Relaxed structures: Pd5AlI2

A uniaxial stress strained a sheet of Pd5AlI2 in its plane, at right angles to a shortest lattice vector. Positive strain is tensile. The atoms and the rest of the lattice relaxed, so that the only stress is the imposed one.

A sheet of Pd5AlI2, -1.5% uniaxial strain in its plane, at right angles to a shortest lattice vector, relaxed in PBEsol:
8
Lattice="0 4.0353 0 -3.9592 0 0 0 0 20.2998" pbc="T T F"
I 0 0 6.543
Pd -1.98 0 8.377
Pd 0 2.018 8.387
Pd 0 0 10.15
Al -1.98 2.018 10.15
Pd -1.98 0 11.923
Pd 0 2.018 11.913
I 0 0 13.757

A sheet of Pd5AlI2, -0.75% uniaxial strain in its plane, at right angles to a shortest lattice vector, relaxed in PBEsol:
8
Lattice="0 4.0276 0 -3.9894 0 0 0 0 20.2998" pbc="T T F"
I 0 0 6.557
Pd -1.995 0 8.387
Pd 0 2.014 8.392
Pd 0 0 10.15
Al -1.995 2.014 10.15
Pd -1.995 0 11.913
Pd 0 2.014 11.908
I 0 0 13.743

A sheet of Pd5AlI2, +0.75% uniaxial strain in its plane, at right angles to a shortest lattice vector, relaxed in PBEsol:
8
Lattice="0 4.0136 0 -4.0497 0 0 0 0 20.2998" pbc="T T F"
I 0 0 6.584
Pd -2.025 0 8.408
Pd 0 2.007 8.402
Pd 0 0 10.15
Al -2.025 2.007 10.15
Pd -2.025 0 11.892
Pd 0 2.007 11.898
I 0 0 13.715

A sheet of Pd5AlI2, +1.5% uniaxial strain in its plane, at right angles to a shortest lattice vector, relaxed in PBEsol:
8
Lattice="0 4.0085 0 -4.0798 0 0 0 0 20.2998" pbc="T T F"
I 0 0 6.598
Pd -2.04 0 8.419
Pd 0 2.004 8.408
Pd 0 0 10.15
Al -2.04 2.004 10.15
Pd -2.04 0 11.881
Pd 0 2.004 11.892
I 0 0 13.702

A sheet of Pd5AlI2, +1.5% uniaxial strain in its plane, at right angles to a shortest lattice vector, other dimensions held, relaxed in PBEsol:
8
Lattice="0 4.0195 0 -4.0798 0 0 0 0 20.2998" pbc="T T F"
I 0 0 6.605
Pd -2.04 0 8.422
Pd 0 2.01 8.413
Pd 0 0 10.15
Al -2.04 2.01 10.15
Pd -2.04 0 11.878
Pd 0 2.01 11.887
I 0 0 13.694
